Relaxed structures: Al4B3As7

In Al4B3As7, every As atom was replaced by P or Sb. Each began in the structure of Al4B3As7, and the atoms and the lattice relaxed within its symmetry.

Al4B3As7 (Imm2), relaxed in PBEsol (VASP):
{"group": "Imm2", "cell": {"a": 3.695, "b": 25.936, "c": 5.431}, "sites": [["Al", "4d", 0, 0.2852, 0.0043], ["Al", "4d", 0, 0.4283, 0.998], ["As", "2b", 0, 0.5, 0.287], ["As", "4d", 0, 0.0683, 0.2106], ["As", "4d", 0, 0.2026, 0.2239], ["As", "4d", 0, 0.3572, 0.2933], ["B", "2a", 0, 0, 0.9985], ["B", "4d", 0, 0.1366, 0.0021]]}

Al4B3P7 (Imm2), relaxed in PBEsol (VASP):
{"group": "Imm2", "cell": {"a": 3.52, "b": 24.761, "c": 5.219}, "sites": [["Al", "4d", 0, 0.2855, 0.0052], ["Al", "4d", 0, 0.4285, 0.998], ["B", "2a", 0, 0, 0.9989], ["B", "4d", 0, 0.1362, 0.0022], ["P", "2b", 0, 0.5, 0.291], ["P", "4d", 0, 0.0681, 0.2064], ["P", "4d", 0, 0.2018, 0.2212], ["P", "4d", 0, 0.3575, 0.2971]]}

Al4B3Sb7 (Imm2), relaxed in PBEsol (VASP):
{"group": "Imm2", "cell": {"a": 4.031, "b": 28.302, "c": 5.886}, "sites": [["Al", "4d", 0, 0.2845, 0.9946], ["Al", "4d", 0, 0.4281, 0.0021], ["B", "2a", 0, 0, 0.0027], ["B", "4d", 0, 0.1364, 0.9997], ["Sb", "2b", 0, 0.5, 0.7153], ["Sb", "4d", 0, 0.0682, 0.7871], ["Sb", "4d", 0, 0.2025, 0.7735], ["Sb", "4d", 0, 0.3571, 0.709]]}

Al4B3P7 (Imm2), held on the lattice of Al4B3As7, relaxed in r2SCAN (VASP):
{"group": "Imm2", "cell": {"a": 3.709, "b": 25.992, "c": 5.427}, "sites": [["Al", "4d", 0, 0.2869, 0.0014], ["Al", "4d", 0, 0.4291, 0.0007], ["B", "2a", 0, 0, 0.9966], ["B", "4d", 0, 0.1374, 0.9938], ["P", "2b", 0, 0.5, 0.7117], ["P", "4d", 0, 0.0688, 0.7878], ["P", "4d", 0, 0.2036, 0.7791], ["P", "4d", 0, 0.358, 0.708]]}

Al4B3P7 (Imm2), held on the lattice of Al4B3As7, relaxed in PBEsol (VASP):
{"group": "Imm2", "cell": {"a": 3.695, "b": 25.936, "c": 5.431}, "sites": [["Al", "4d", 0, 0.0709, 0.9989], ["Al", "4d", 0, 0.2132, 0.9996], ["B", "2b", 0, 0.5, 0.0027], ["B", "4d", 0, 0.3631, 0.0058], ["P", "2a", 0, 0, 0.2908], ["P", "4d", 0, 0.1419, 0.2951], ["P", "4d", 0, 0.2971, 0.2195], ["P", "4d", 0, 0.4315, 0.2094]]}
